Relaxed structures: Si8C5Ge3

A uniaxial stress strained Si8C5Ge3 along [001]. Positive strain is tensile. Indices refer to the conventional cell of the ordered crystal (Cm). The atoms and the rest of the lattice relaxed, so that the only stress is the imposed one.

Si8C5Ge3 (Cm), relaxed in PBEsol (VASP):
{"group": "Cm", "cell": {"a": 22.857, "b": 3.286, "c": 5.983, "beta": 104.82}, "sites": [["C", "2a", 0.1361, 0, 0.8252], ["C", "2a", 0.2486, 0.5, 0.7528], ["C", "2a", 0.2516, 0, 0.2646], ["C", "2a", 0.3678, 0, 0.7094], ["C", "2a", 0.4945, 0.5, 0.949], ["Ge", "2a", 0.0031, 0.5, 0.4904], ["Ge", "2a", 0.1201, 0.5, 0.3049], ["Ge", "2a", 0.375, 0.5, 0.1916], ["Si", "2a", 0.0165, 0.5, 0.1188], ["Si", "2a", 0.0484, 0, 0.7437], ["Si", "2a", 0.1622, 0.5, 0.7053], ["Si", "2a", 0.1674, 0, 0.1481], ["Si", "2a", 0.2716, 0.5, 0.112], ["Si", "2a", 0.278, 0, 0.6193], ["Si", "2a", 0.4013, 0, 0.4565], ["Si", "2a", 0.4059, 0.5, 0.8562]]}

Si8C5Ge3 (Cm), -2.4% uniaxial strain along [001], relaxed in r2SCAN (VASP):
{"group": "Cm", "cell": {"a": 22.9, "b": 3.36, "c": 5.81, "beta": 104.33}, "sites": [["C", "2a", 0.1357, 0, 0.8192], ["C", "2a", 0.2483, 0.5, 0.7538], ["C", "2a", 0.2504, 0, 0.2594], ["C", "2a", 0.3683, 0, 0.7156], ["C", "2a", 0.4947, 0.5, 0.9519], ["Ge", "2a", 0.0033, 0.5, 0.4939], ["Ge", "2a", 0.1206, 0.5, 0.2945], ["Ge", "2a", 0.3745, 0.5, 0.2012], ["Si", "2a", 0.0175, 0.5, 0.1191], ["Si", "2a", 0.0481, 0, 0.7379], ["Si", "2a", 0.1615, 0.5, 0.6986], ["Si", "2a", 0.1662, 0, 0.1494], ["Si", "2a", 0.2721, 0.5, 0.112], ["Si", "2a", 0.2785, 0, 0.6216], ["Si", "2a", 0.4021, 0, 0.4577], ["Si", "2a", 0.4063, 0.5, 0.8622]]}

Si8C5Ge3 (Cm), -2.4% uniaxial strain along [001], relaxed in PBEsol (VASP):
{"group": "Cm", "cell": {"a": 22.871, "b": 3.328, "c": 5.841, "beta": 104.38}, "sites": [["C", "2a", 0.1363, 0, 0.8226], ["C", "2a", 0.2485, 0.5, 0.7541], ["C", "2a", 0.2512, 0, 0.2635], ["C", "2a", 0.3677, 0, 0.7152], ["C", "2a", 0.4943, 0.5, 0.9466], ["Ge", "2a", 0.0034, 0.5, 0.4902], ["Ge", "2a", 0.1194, 0.5, 0.2993], ["Ge", "2a", 0.3749, 0.5, 0.1975], ["Si", "2a", 0.0162, 0.5, 0.113], ["Si", "2a", 0.0491, 0, 0.7399], ["Si", "2a", 0.162, 0.5, 0.7031], ["Si", "2a", 0.167, 0, 0.1509], ["Si", "2a", 0.2718, 0.5, 0.1132], ["Si", "2a", 0.2783, 0, 0.6221], ["Si", "2a", 0.402, 0, 0.4594], ["Si", "2a", 0.406, 0.5, 0.8576]]}

Si8C5Ge3 (Cm), -1.2% uniaxial strain along [001], relaxed in r2SCAN (VASP):
{"group": "Cm", "cell": {"a": 22.89, "b": 3.346, "c": 5.881, "beta": 104.52}, "sites": [["C", "2a", 0.1356, 0, 0.8208], ["C", "2a", 0.2482, 0.5, 0.7533], ["C", "2a", 0.2504, 0, 0.259], ["C", "2a", 0.3685, 0, 0.7132], ["C", "2a", 0.4949, 0.5, 0.9529], ["Ge", "2a", 0.0033, 0.5, 0.4936], ["Ge", "2a", 0.121, 0.5, 0.297], ["Ge", "2a", 0.3746, 0.5, 0.1989], ["Si", "2a", 0.0177, 0.5, 0.1213], ["Si", "2a", 0.0478, 0, 0.7394], ["Si", "2a", 0.1615, 0.5, 0.6995], ["Si", "2a", 0.1661, 0, 0.1486], ["Si", "2a", 0.272, 0.5, 0.1115], ["Si", "2a", 0.2784, 0, 0.6206], ["Si", "2a", 0.4018, 0, 0.4565], ["Si", "2a", 0.4063, 0.5, 0.8617]]}

Si8C5Ge3 (Cm), -1.2% uniaxial strain along [001], relaxed in PBEsol (VASP):
{"group": "Cm", "cell": {"a": 22.867, "b": 3.307, "c": 5.912, "beta": 104.6}, "sites": [["C", "2a", 0.1362, 0, 0.824], ["C", "2a", 0.2485, 0.5, 0.7535], ["C", "2a", 0.2514, 0, 0.2639], ["C", "2a", 0.3678, 0, 0.7121], ["C", "2a", 0.4944, 0.5, 0.948], ["Ge", "2a", 0.0032, 0.5, 0.4903], ["Ge", "2a", 0.1197, 0.5, 0.3022], ["Ge", "2a", 0.3749, 0.5, 0.1944], ["Si", "2a", 0.0164, 0.5, 0.1162], ["Si", "2a", 0.0487, 0, 0.7419], ["Si", "2a", 0.1621, 0.5, 0.7042], ["Si", "2a", 0.1672, 0, 0.1496], ["Si", "2a", 0.2717, 0.5, 0.1125], ["Si", "2a", 0.2782, 0, 0.6206], ["Si", "2a", 0.4016, 0, 0.4578], ["Si", "2a", 0.406, 0.5, 0.8569]]}

Si8C5Ge3 (Cm), +1.2% uniaxial strain along [001], relaxed in r2SCAN (VASP):
{"group": "Cm", "cell": {"a": 22.872, "b": 3.31, "c": 6.024, "beta": 104.9}, "sites": [["C", "2a", 0.1354, 0, 0.8237], ["C", "2a", 0.2483, 0.5, 0.7517], ["C", "2a", 0.2507, 0, 0.2594], ["C", "2a", 0.3686, 0, 0.7084], ["C", "2a", 0.4951, 0.5, 0.9545], ["Ge", "2a", 0.0031, 0.5, 0.4931], ["Ge", "2a", 0.1215, 0.5, 0.3022], ["Ge", "2a", 0.3748, 0.5, 0.1941], ["Si", "2a", 0.018, 0.5, 0.1254], ["Si", "2a", 0.0472, 0, 0.7428], ["Si", "2a", 0.1616, 0.5, 0.7018], ["Si", "2a", 0.1663, 0, 0.1464], ["Si", "2a", 0.2719, 0.5, 0.1115], ["Si", "2a", 0.2781, 0, 0.6186], ["Si", "2a", 0.4013, 0, 0.4542], ["Si", "2a", 0.4061, 0.5, 0.8603]]}

Si8C5Ge3 (Cm), +1.2% uniaxial strain along [001], relaxed in PBEsol (VASP):
{"group": "Cm", "cell": {"a": 22.83, "b": 3.271, "c": 6.056, "beta": 105.0}, "sites": [["C", "2a", 0.136, 0, 0.8264], ["C", "2a", 0.2485, 0.5, 0.7521], ["C", "2a", 0.2517, 0, 0.2644], ["C", "2a", 0.3678, 0, 0.7072], ["C", "2a", 0.4946, 0.5, 0.9499], ["Ge", "2a", 0.0031, 0.5, 0.4904], ["Ge", "2a", 0.1204, 0.5, 0.307], ["Ge", "2a", 0.3753, 0.5, 0.1896], ["Si", "2a", 0.0166, 0.5, 0.121], ["Si", "2a", 0.048, 0, 0.7453], ["Si", "2a", 0.1622, 0.5, 0.7059], ["Si", "2a", 0.1673, 0, 0.147], ["Si", "2a", 0.2717, 0.5, 0.1121], ["Si", "2a", 0.2777, 0, 0.6186], ["Si", "2a", 0.401, 0, 0.4556], ["Si", "2a", 0.4059, 0.5, 0.8554]]}

Si8C5Ge3 (Cm), +2.4% uniaxial strain along [001], relaxed in r2SCAN (VASP):
{"group": "Cm", "cell": {"a": 22.853, "b": 3.294, "c": 6.096, "beta": 105.08}, "sites": [["C", "2a", 0.1354, 0, 0.8247], ["C", "2a", 0.2483, 0.5, 0.7505], ["C", "2a", 0.2508, 0, 0.2596], ["C", "2a", 0.3687, 0, 0.7063], ["C", "2a", 0.4952, 0.5, 0.9551], ["Ge", "2a", 0.003, 0.5, 0.493], ["Ge", "2a", 0.1217, 0.5, 0.3045], ["Ge", "2a", 0.3749, 0.5, 0.1923], ["Si", "2a", 0.018, 0.5, 0.1269], ["Si", "2a", 0.0469, 0, 0.744], ["Si", "2a", 0.1618, 0.5, 0.7028], ["Si", "2a", 0.1664, 0, 0.1449], ["Si", "2a", 0.2718, 0.5, 0.1121], ["Si", "2a", 0.2779, 0, 0.618], ["Si", "2a", 0.401, 0, 0.4535], ["Si", "2a", 0.406, 0.5, 0.8596]]}

Si8C5Ge3 (Cm), +2.4% uniaxial strain along [001], relaxed in PBEsol (VASP):
{"group": "Cm", "cell": {"a": 22.801, "b": 3.257, "c": 6.128, "beta": 105.17}, "sites": [["C", "2a", 0.1359, 0, 0.8276], ["C", "2a", 0.2485, 0.5, 0.7511], ["C", "2a", 0.2517, 0, 0.2638], ["C", "2a", 0.3679, 0, 0.7052], ["C", "2a", 0.4947, 0.5, 0.9507], ["Ge", "2a", 0.0032, 0.5, 0.4903], ["Ge", "2a", 0.1207, 0.5, 0.3086], ["Ge", "2a", 0.3757, 0.5, 0.1877], ["Si", "2a", 0.0167, 0.5, 0.1226], ["Si", "2a", 0.0478, 0, 0.7474], ["Si", "2a", 0.1621, 0.5, 0.7063], ["Si", "2a", 0.1672, 0, 0.1461], ["Si", "2a", 0.2718, 0.5, 0.1125], ["Si", "2a", 0.2775, 0, 0.6182], ["Si", "2a", 0.4008, 0, 0.4554], ["Si", "2a", 0.4059, 0.5, 0.8546]]}

Si8C5Ge3 (Cm), +2.4% uniaxial strain along [001], other dimensions held, relaxed in r2SCAN (VASP):
{"group": "Cm", "cell": {"a": 22.917, "b": 3.33, "c": 6.096, "beta": 105.04}, "sites": [["C", "2a", 0.1353, 0, 0.8239], ["C", "2a", 0.2482, 0.5, 0.7511], ["C", "2a", 0.2505, 0, 0.2575], ["C", "2a", 0.3689, 0, 0.7074], ["C", "2a", 0.4953, 0.5, 0.9558], ["Ge", "2a", 0.0032, 0.5, 0.494], ["Ge", "2a", 0.122, 0.5, 0.3023], ["Ge", "2a", 0.375, 0.5, 0.1945], ["Si", "2a", 0.0182, 0.5, 0.1272], ["Si", "2a", 0.0468, 0, 0.7431], ["Si", "2a", 0.1615, 0.5, 0.7015], ["Si", "2a", 0.166, 0, 0.1451], ["Si", "2a", 0.2719, 0.5, 0.1114], ["Si", "2a", 0.2781, 0, 0.6187], ["Si", "2a", 0.4011, 0, 0.4536], ["Si", "2a", 0.4062, 0.5, 0.8609]]}

Si8C5Ge3 (Cm), +2.4% uniaxial strain along [001], other dimensions held, relaxed in PBEsol (VASP):
{"group": "Cm", "cell": {"a": 22.894, "b": 3.285, "c": 6.128, "beta": 105.16}, "sites": [["C", "2a", 0.1359, 0, 0.8265], ["C", "2a", 0.2485, 0.5, 0.7511], ["C", "2a", 0.2515, 0, 0.263], ["C", "2a", 0.3681, 0, 0.706], ["C", "2a", 0.4948, 0.5, 0.9516], ["Ge", "2a", 0.0031, 0.5, 0.4913], ["Ge", "2a", 0.1209, 0.5, 0.3071], ["Ge", "2a", 0.3755, 0.5, 0.1896], ["Si", "2a", 0.0169, 0.5, 0.123], ["Si", "2a", 0.0476, 0, 0.746], ["Si", "2a", 0.1621, 0.5, 0.7057], ["Si", "2a", 0.1671, 0, 0.1455], ["Si", "2a", 0.2718, 0.5, 0.1125], ["Si", "2a", 0.2777, 0, 0.6184], ["Si", "2a", 0.4008, 0, 0.4549], ["Si", "2a", 0.4059, 0.5, 0.8559]]}
